Cu3In5 (P3m1)

The starting structure is that of In (P6_3/mmc), with 3/8 of the In replaced by Cu in one ordered arrangement.

VASP relaxed the cell in r2SCAN, with PBE PAW potentials (Cu, In_d), a 500 eV cutoff, Gaussian smearing of 0.1 eV. A copy was also relaxed with PBEsol (Quantum ESPRESSO) and the machine-learned potential PET-OMAD-S.

Computing times, on virtual CPUs of a shared Intel Xeon server
Method | k-points | One run
r2SCAN (VASP) | 12×12×2 | not given
r2SCAN (GPAW) | 12×12×2 | 2.1 min on 8 CPUs
PBEsol (Quantum ESPRESSO) | 12×12×2 | not given
MS-B86bl (VASP) | 12×12×2 | not given
PET-OMAD-S | n/a | under 1 s on 1 CPU
One run is the wall time to compute the 8-atom cell from scratch, at fixed geometry with those k-points, plus any analysis of its bands, orbitals and charges, which differs between methods.

A machine-learned potential finds that this structure, once disturbed, distorts and gains at least 113 meV per atom. The density of states is a broadened average over interpolated bands, and can be 20% or more from the value at the Fermi level itself. The k-mesh alone can make changes of about 3% in the density of states, so its trend here is hardly resolved.

Method | Formation energy (eV/atom) | Volume per atom (Å³) | Density of states at E_F (states/eV per atom)
r2SCAN | 0.163 | 20.85 | 0.37
PBEsol | 0.171 | 19.96 | 0.37
PET-OMAD-S | 0.166 | 19.84 | n/a

It has no band gap in r2SCAN.

At 0 K, PET-OMAD-S finds a vibration that is very soft or unstable. In r2SCAN it is unstable against its elements.

Trigonal, P3m1 (No. 156), with a = 3.424 Å, c = 16.427 Å
Cu 1a (0, 0, 0.0134), 1c (2/3, 1/3, 0.3888), 1a (0, 0, 0.4723)
In 1b (1/3, 2/3, 0.1255), 1a (0, 0, 0.2784), 1b (1/3, 2/3, 0.5819), 1a (0, 0, 0.7402), 1c (2/3, 1/3, 0.8996)